Cu2CdGeO4 (P-3m1)

Cu2CdGeO4 was built from Cu2CdSnO4 (P-3m1; itself made from CuGaO2 by substitution) by replacing Sn by Ge.

We optimised the atoms and lattice with plane-wave PBE in VASP, keeping the symmetry. For comparison we relaxed it with the machine-learned potential MACE-MPA-0 and PBEsol (our DFT code).

Computing times, on virtual CPUs of a shared Intel Xeon (Granite Rapids) server
Method | k-points | One run
PBE (VASP) | 12×12×3 | not given
PBEsol (our DFT code) | 12×12×3 | 17 s on 1 CPU
MACE-MPA-0 | n/a | under 1 s on 1 CPU
One run is the wall time to compute the 8-atom cell from scratch, at fixed geometry with those k-points, plus any analysis of its bands, orbitals and charges, which differs between methods.

A machine-learned potential finds that this structure, once disturbed, distorts and gains at least 81 meV per atom. The density of states is a broadened average over interpolated bands, and can be 20% or more from the value at the Fermi level itself.

Method | Formation energy (eV/atom) | Volume per atom (Å³) | Bulk modulus (GPa) | Density of states at E_F (states/eV per atom)
PBE | −0.715 | 13.80 | n/a | 0.68
MACE-MPA-0 | −0.909 | 13.52 | 99 | n/a
PBEsol | −0.732 | 12.98 | n/a | 0.61

It has no band gap in PBE, and the states at the Fermi level are mainly O p and Cu d.

At 0 K, MACE-MPA-0 finds it unstable, with imaginary vibration in a supercell of 32 atoms (down to 229i cm⁻¹).

The crystal is trigonal (P-3m1). Its primitive cell in POSCAR format:
Cu2CdGeO4
1.0
3.3006 0 0
-1.6503 2.8584 0
0 0 11.7056
O Cu Cd Ge
4 2 1 1
Direct
0.3333 0.6667 0.4173
0.6667 0.3333 0.8942
0.3333 0.6667 0.1058
0.6667 0.3333 0.5827
0.6667 0.3333 0.7424
0.3333 0.6667 0.2576
0 0 0
0 0 0.5